WVS4 (Cmmm)

WVS4 was derived from WVO4 (Cmmm; itself made from VO2 by substitution) by replacing O by S.

Method
We optimised the atoms and lattice with plane-wave PBE in our DFT code, keeping the symmetry. We then ran the hybrid HSE06 (our DFT code), revTPSS (VASP) and LDA (Quantum ESPRESSO) on the result.

Computing times, on virtual CPUs of a shared Intel Xeon (Granite Rapids) server
Method | k-points | One run
PBE (our DFT code) | 6×6×10 | 2.2 min on 2 CPUs
LDA (Quantum ESPRESSO) | 6×6×10 | not given
revTPSS (VASP) | 6×6×10 | not given
HSE06 (our DFT code) | 3×3×6 | 8.6 min on 1 CPU
One run is the wall time to compute the 6-atom cell from scratch, at fixed geometry with those k-points, plus any analysis of its bands, orbitals and charges, which differs between methods.

A machine-learned potential finds that this structure, once disturbed, distorts and gains at least 42 meV per atom. The density of states is a broadened average over interpolated bands, and can be 20% or more from the value at the Fermi level itself. The formation energy's elemental references include the S8 molecule. The spins were started parallel, and another order may lie lower.

Structure
The crystal is orthorhombic (Cmmm). Its primitive cell in fractional coordinates:
a, b, c = 5.801, 5.801, 3.234 Å; α, β, γ = 90°, 90°, 89.03°
S 0.7048 0.2952 0
S 0.2952 0.7048 0
S 0.7885 0.7885 0.5
S 0.2115 0.2115 0.5
V 0.5 0.5 0.5
W 0 0 0

Stability
At 0 K, PBE finds a vibration that is very soft or unstable.

Properties
Property | Method and value
Formation energy (eV/atom) | PBE gives −0.580
Spin moment per atom (μB) | PBE gives 0.08, HSE06 gives 0.39, revTPSS gives 0.13, LDA gives 0.00
Volume per atom (Å³) | PBE gives 18.14
Density of states at E_F (states/eV per atom) | PBE gives 0.83, revTPSS gives 0.76, LDA gives 0.91
Highest phonon at Γ (cm⁻¹) | PBE gives 439

It has no band gap in PBE, and the states at the Fermi level are mainly V d, S p and W d.